Relaxed structures: ZrTiGe2Si2

Films of ZrTiGe2Si2 with (100) faces were cut to different thicknesses. Each has the bulk's composition, and bare surfaces. Indices refer to the conventional cell of the ordered crystal (C2). The in-plane lattice was held at the bulk's, and all atoms relaxed.

The (100) surface of ZrTiGe2Si2 (C2), 4.4 Å film, relaxed in r2SCAN:
12
Lattice="5.1034 0 0 0 8.6576 0 0 0 15.1835" pbc="T T F"
Ge 1.465 2.115 6.168
Ge 3.734 0.764 6.409
Si 4.992 4.116 6.514
Zr 3.831 6.68 6.541
Si 1.314 6.023 6.564
Ti 1.098 8.439 7.464
Ti 2.63 4.111 7.72
Si 2.413 1.694 8.62
Zr 5 2.351 8.643
Si 3.839 8.445 8.67
Ge 5.096 5.093 8.774
Ge 2.262 6.444 9.015
